Relaxed structures: In2AlAs3

In In2AlAs3, one As atom in 24 (site 5 of 6) was replaced by Si, Ge or Se. All runs used one cell of 48 atoms, in which the atoms and the lattice relaxed.

In2AlAs3 (P3m1), relaxed in r2SCAN:
{"group": "P3m1", "cell": {"a": 4.216, "c": 20.69}, "sites": [["Al", "1b", "1/3", "2/3", 0.3275], ["Al", "1c", "2/3", "1/3", 0.1728], ["As", "1a", 0, 0, 0.1376], ["As", "1a", 0, 0, 0.6184], ["As", "1b", "1/3", "2/3", 0.4457], ["As", "1b", "1/3", "2/3", 0.9638], ["As", "1c", "2/3", "1/3", 0.292], ["As", "1c", "2/3", "1/3", 0.7911], ["In", "1a", 0, 0, 0.0095], ["In", "1a", 0, 0, 0.4912], ["In", "1b", "1/3", "2/3", 0.8366], ["In", "1c", "2/3", "1/3", 0.6638]]}

Si substituting for As (site 5 of 6) in In2AlAs3 (P3m1), 1 in 24, spin-polarized, relaxed in r2SCAN:
{"group": "P3m1", "cell": {"a": 8.41, "c": 20.761}, "sites": [["Al", "1a", 0, 0, 0.1729], ["Al", "1b", "1/3", "2/3", 0.3273], ["Al", "3d", 0.0003, 0.5001, 0.1731], ["Al", "3d", 0.3334, 0.1667, 0.3275], ["As", "1a", 0, 0, 0.2918], ["As", "1b", "1/3", "2/3", 0.445], ["As", "1b", "1/3", "2/3", 0.963], ["As", "1c", "2/3", "1/3", 0.1384], ["As", "1c", "2/3", "1/3", 0.6183], ["As", "3d", 0.0001, 0.5, 0.2918], ["As", "3d", 0.1658, 0.3316, 0.6175], ["As", "3d", 0.1667, 0.3335, 0.1375], ["As", "3d", 0.3335, 0.1667, 0.4454], ["As", "3d", 0.3349, 0.1675, 0.9639], ["As", "3d", 0.5013, 0.0026, 0.7909], ["In", "1a", 0, 0, 0.667], ["In", "1b", "1/3", "2/3", 0.8357], ["In", "1c", "2/3", "1/3", 0.0112], ["In", "1c", "2/3", "1/3", 0.4915], ["In", "3d", 0.0014, 0.5007, 0.6637], ["In", "3d", 0.1667, 0.3333, 0.0098], ["In", "3d", 0.1669, 0.3338, 0.491], ["In", "3d", 0.3253, 0.1627, 0.8372], ["Si", "1a", 0, 0, 0.79]]}

Si substituting for As (site 5 of 6) in In2AlAs3 (P3m1), 1 in 24, spin-polarized, relaxed in PBE:
{"group": "P3m1", "cell": {"a": 8.504, "c": 20.977}, "sites": [["Al", "1a", 0, 0, 0.1731], ["Al", "1b", "1/3", "2/3", 0.3271], ["Al", "3d", 0.0003, 0.5001, 0.1733], ["Al", "3d", 0.3334, 0.1667, 0.3273], ["As", "1a", 0, 0, 0.2918], ["As", "1b", "1/3", "2/3", 0.4447], ["As", "1b", "1/3", "2/3", 0.9631], ["As", "1c", "2/3", "1/3", 0.1388], ["As", "1c", "2/3", "1/3", 0.6181], ["As", "3d", 0.0001, 0.5001, 0.2919], ["As", "3d", 0.1656, 0.3311, 0.6174], ["As", "3d", 0.1667, 0.3335, 0.138], ["As", "3d", 0.3334, 0.1667, 0.445], ["As", "3d", 0.3349, 0.1674, 0.9639], ["As", "3d", 0.5014, 0.0028, 0.7909], ["In", "1a", 0, 0, 0.6673], ["In", "1b", "1/3", "2/3", 0.8356], ["In", "1c", "2/3", "1/3", 0.0114], ["In", "1c", "2/3", "1/3", 0.4911], ["In", "3d", 0.0016, 0.5008, 0.6636], ["In", "3d", 0.1666, 0.3333, 0.0101], ["In", "3d", 0.1669, 0.3338, 0.4907], ["In", "3d", 0.3246, 0.1623, 0.837], ["Si", "1a", 0, 0, 0.7901]]}

Ge substituting for As (site 5 of 6) in In2AlAs3 (P3m1), 1 in 24, spin-polarized, relaxed in r2SCAN:
{"group": "P3m1", "cell": {"a": 8.415, "c": 20.776}, "sites": [["Al", "1a", 0, 0, 0.173], ["Al", "1b", "1/3", "2/3", 0.3272], ["Al", "3d", 0.0004, 0.5002, 0.1733], ["Al", "3d", 0.3334, 0.1667, 0.3275], ["As", "1a", 0, 0, 0.2918], ["As", "1b", "1/3", "2/3", 0.4446], ["As", "1b", "1/3", "2/3", 0.9631], ["As", "1c", "2/3", "1/3", 0.1389], ["As", "1c", "2/3", "1/3", 0.6182], ["As", "3d", 0.0001, 0.5, 0.2919], ["As", "3d", 0.1664, 0.3327, 0.6171], ["As", "3d", 0.1668, 0.3335, 0.1377], ["As", "3d", 0.3335, 0.1667, 0.4453], ["As", "3d", 0.3352, 0.1676, 0.9645], ["As", "3d", 0.501, 0.0019, 0.7908], ["Ge", "1a", 0, 0, 0.7893], ["In", "1a", 0, 0, 0.6649], ["In", "1b", "1/3", "2/3", 0.836], ["In", "1c", "2/3", "1/3", 0.0118], ["In", "1c", "2/3", "1/3", 0.4913], ["In", "3d", 0.0011, 0.5006, 0.6635], ["In", "3d", 0.1668, 0.3336, 0.01], ["In", "3d", 0.1671, 0.3342, 0.4907], ["In", "3d", 0.3287, 0.1643, 0.8379]]}

Ge substituting for As (site 5 of 6) in In2AlAs3 (P3m1), 1 in 24, spin-polarized, relaxed in PBE:
{"group": "P3m1", "cell": {"a": 8.512, "c": 21.018}, "sites": [["Al", "1a", 0, 0, 0.1733], ["Al", "1b", "1/3", "2/3", 0.3269], ["Al", "3d", 0.0004, 0.5002, 0.1736], ["Al", "3d", 0.3334, 0.1667, 0.3272], ["As", "1a", 0, 0, 0.2919], ["As", "1b", "1/3", "2/3", 0.4441], ["As", "1b", "1/3", "2/3", 0.9634], ["As", "1c", "2/3", "1/3", 0.1395], ["As", "1c", "2/3", "1/3", 0.6178], ["As", "3d", 0.0001, 0.5, 0.2919], ["As", "3d", 0.1664, 0.3327, 0.6167], ["As", "3d", 0.1668, 0.3335, 0.1382], ["As", "3d", 0.3334, 0.1667, 0.4449], ["As", "3d", 0.3352, 0.1676, 0.9648], ["As", "3d", 0.5009, 0.0018, 0.7906], ["Ge", "1a", 0, 0, 0.789], ["In", "1a", 0, 0, 0.6644], ["In", "1b", "1/3", "2/3", 0.8362], ["In", "1c", "2/3", "1/3", 0.0124], ["In", "1c", "2/3", "1/3", 0.4908], ["In", "3d", 0.0011, 0.5005, 0.6632], ["In", "3d", 0.1669, 0.3338, 0.0105], ["In", "3d", 0.1671, 0.3342, 0.4901], ["In", "3d", 0.3293, 0.1646, 0.8383]]}

Se substituting for As (site 5 of 6) in In2AlAs3 (P3m1), 1 in 24, relaxed in r2SCAN:
{"group": "P3m1", "cell": {"a": 8.451, "c": 20.786}, "sites": [["Al", "1a", 0, 0, 0.1734], ["Al", "1b", "1/3", "2/3", 0.3269], ["Al", "3d", 0.0001, 0.5, 0.1733], ["Al", "3d", 0.3331, 0.1666, 0.3269], ["As", "1a", 0, 0, 0.2921], ["As", "1b", "1/3", "2/3", 0.4451], ["As", "1b", "1/3", "2/3", 0.9653], ["As", "1c", "2/3", "1/3", 0.1382], ["As", "1c", "2/3", "1/3", 0.6168], ["As", "3d", 0, 0.5, 0.292], ["As", "3d", 0.0039, 0.5019, 0.7901], ["As", "3d", 0.1667, 0.3333, 0.1387], ["As", "3d", 0.1681, 0.3363, 0.6175], ["As", "3d", 0.3321, 0.166, 0.9651], ["As", "3d", 0.3332, 0.1666, 0.445], ["In", "1a", 0, 0, 0.6573], ["In", "1b", "1/3", "2/3", 0.8394], ["In", "1c", "2/3", "1/3", 0.0106], ["In", "1c", "2/3", "1/3", 0.4895], ["In", "3d", 0.1666, 0.3331, 0.4899], ["In", "3d", 0.1671, 0.3342, 0.0114], ["In", "3d", 0.3459, 0.173, 0.8391], ["In", "3d", 0.5011, 0.0023, 0.6628], ["Se", "1a", 0, 0, 0.7901]]}

Se substituting for As (site 5 of 6) in In2AlAs3 (P3m1), 1 in 24, relaxed in PBE:
{"group": "P3m1", "cell": {"a": 8.548, "c": 21.005}, "sites": [["Al", "1a", 0, 0, 0.1735], ["Al", "1b", "1/3", "2/3", 0.3266], ["Al", "3d", 0, 0.5, 0.1734], ["Al", "3d", 0.3331, 0.1666, 0.3266], ["As", "1a", 0, 0, 0.292], ["As", "1b", "1/3", "2/3", 0.4447], ["As", "1b", "1/3", "2/3", 0.9657], ["As", "1c", "2/3", "1/3", 0.1386], ["As", "1c", "2/3", "1/3", 0.6165], ["As", "3d", 0.0041, 0.502, 0.7902], ["As", "3d", 0.1666, 0.3332, 0.1391], ["As", "3d", 0.1683, 0.3365, 0.6173], ["As", "3d", 0.332, 0.166, 0.9654], ["As", "3d", 0.3332, 0.1666, 0.4446], ["As", "3d", 0.5, 0.0001, 0.2921], ["In", "1a", 0, 0, 0.6571], ["In", "1b", "1/3", "2/3", 0.8397], ["In", "1c", "2/3", "1/3", 0.0109], ["In", "1c", "2/3", "1/3", 0.489], ["In", "3d", 0.1665, 0.3331, 0.4894], ["In", "3d", 0.1671, 0.3342, 0.0117], ["In", "3d", 0.3458, 0.1729, 0.8393], ["In", "3d", 0.5012, 0.0024, 0.6627], ["Se", "1a", 0, 0, 0.7902]]}
